Relaxed structures: Ti3MoSi8

One point defect at a time was put into Ti3MoSi8: Si vacancy (next to 2 Mo, 4 Si and 2 Ti); Ti vacancy (site 2 of 2); Mo-on-Ti antisite (site 2 of 2). The perfect cell has 36 atoms. Its lattice was held, and the atoms relaxed.

Ti3MoSi8 (Imm2), relaxed in PBE:
{"group": "Imm2", "cell": {"a": 3.526, "b": 7.159, "c": 13.572}, "sites": [["Mo", "2a", 0, 0, 0.8898], ["Si", "2a", 0, 0, 0.2519], ["Si", "2a", 0, 0, 0.5588], ["Si", "2b", 0, 0.5, 0.2449], ["Si", "2b", 0, 0.5, 0.564], ["Si", "4d", 0, 0.2516, 0.7498], ["Si", "4d", 0, 0.2525, 0.4422], ["Ti", "2b", 0, 0.5, 0.8982], ["Ti", "4d", 0, 0.2479, 0.1042]]}

A neutral Si vacancy (next to 2 Mo, 4 Si and 2 Ti) in Ti3MoSi8 (Imm2), 36-atom cell, relaxed in PBE:
35
Lattice="-1.7631 -3.5796 -6.7858 1.7631 3.5796 -6.7858 7.0524 -7.1592 0" pbc="T T T"
Si 1.784 -1.797 -12.779
Si 5.302 -5.394 -12.736
Ti 3.529 -3.589 -12.177
Mo 0.078 -0.016 -12.164
Si 6.937 -5.478 -10.178
Si 3.629 -5.422 -10.175
Si 1.763 -3.58 -10.188
Si 5.337 -3.547 -10.192
Si 3.53 -1.807 -10.17
Si -0.103 -1.738 -10.175
Si 1.744 -0.009 -10.144
Ti 1.769 -5.367 -8.184
Ti 1.757 -1.792 -8.184
Ti 5.293 -1.791 -8.196
Ti 1.759 1.791 -8.196
Ti 5.291 -9.005 -8.125
Ti 5.287 -5.313 -8.125
Si 3.587 -7.18 -7.66
Si 6.992 -7.139 -7.66
Si -0.004 -3.593 -7.621
Si 3.53 -3.566 -7.621
Si 7.052 -3.58 -7.618
Si 3.526 0 -7.589
Si 3.519 -5.393 -6.032
Si 7.04 -5.345 -5.951
Si 0.007 -1.766 -6.032
Si 3.506 -1.782 -5.993
Ti 5.289 -7.159 -5.398
Mo 5.211 -3.564 -5.379
Ti 1.76 0.01 -5.391
Mo 1.763 -3.58 -5.314
Si 7.005 -7.192 -3.407
Si 5.404 -5.261 -3.393
Si 3.545 -3.57 -3.358
Si 1.759 -1.773 -3.385

A neutral Ti vacancy (site 2 of 2) in Ti3MoSi8 (Imm2), 36-atom cell, relaxed in PBE:
35
Lattice="-1.7631 -3.5796 -6.7858 1.7631 3.5796 -6.7858 7.0524 -7.1592 0" pbc="T T T"
Si 1.76 -1.777 -12.823
Si 5.442 -5.273 -12.688
Ti 3.544 -3.579 -12.191
Mo 6.999 -7.182 -12.096
Si 5.338 -3.581 -10.279
Si 3.528 -5.341 -10.168
Si 7.055 -5.344 -10.243
Si 1.763 -3.58 -10.202
Si -0.001 -1.818 -10.168
Si 3.528 -1.809 -10.185
Si 5.289 -7.159 -10.099
Si 1.757 -0.009 -10.139
Ti 5.276 -8.994 -8.204
Ti 1.758 -5.369 -8.201
Ti 5.302 -5.324 -8.204
Ti 1.769 -1.79 -8.201
Ti 5.3 -1.799 -8.214
Ti 1.753 1.799 -8.214
Si -0.001 -3.561 -7.655
Si 3.527 -3.598 -7.655
Si 3.526 0 -7.629
Si 7.002 -7.172 -7.539
Si 3.576 -7.147 -7.539
Si 7.052 -3.58 -7.503
Si 3.529 -1.803 -6.037
Si 6.9 -5.466 -5.903
Si 3.652 -5.396 -5.93
Si -0.126 -1.763 -5.93
Ti 1.745 -0.001 -5.405
Mo 1.763 -3.58 -5.342
Mo 5.343 -3.557 -5.311
Si 7.004 -7.158 -3.494
Si 5.287 -5.395 -3.457
Si 3.533 -3.57 -3.353
Si 1.761 -1.771 -3.4

A neutral Mo-on-Ti antisite (site 2 of 2) in Ti3MoSi8 (Imm2), 36-atom cell, relaxed in PBE:
36
Lattice="-1.7631 -3.5796 -6.7858 1.7631 3.5796 -6.7858 7.0524 -7.1592 0" pbc="T T T"
Si 5.237 -5.37 -12.845
Si 1.759 -1.692 -12.737
Ti 3.558 -3.524 -12.196
Mo 6.874 -7.168 -12.117
Si 7.034 -5.425 -10.152
Si 3.516 -5.309 -10.159
Si 5.289 -3.589 -10.178
Si 1.756 -3.54 -10.221
Si -0.04 -1.778 -10.192
Si 3.555 -1.783 -10.178
Si 1.767 -0.012 -10.237
Si 5.24 -7.153 -10.111
Ti 5.257 -8.966 -8.225
Ti 5.285 -5.363 -8.206
Ti 1.774 -5.32 -8.187
Ti 1.762 -1.787 -8.213
Ti 5.303 -1.799 -8.214
Ti 1.741 1.771 -8.222
Si -0.023 -3.586 -7.696
Si 3.521 -7.136 -7.63
Si 3.544 -3.56 -7.579
Si 7.038 -3.608 -7.639
Si 3.528 0.041 -7.574
Si -0.022 -0.043 -7.549
Si 3.676 -5.383 -5.957
Si 6.898 -5.386 -5.96
Si 3.538 -1.726 -6.002
Si 0.02 -1.938 -5.948
Ti 1.721 0.02 -5.413
Mo 5.302 -7.366 -5.341
Mo 1.952 -3.578 -5.305
Mo 5.253 -3.455 -5.283
Si 5.286 -5.396 -3.491
Si 1.781 -1.781 -3.397
Si -0.004 -0.04 -3.393
Si 3.555 -3.555 -3.304
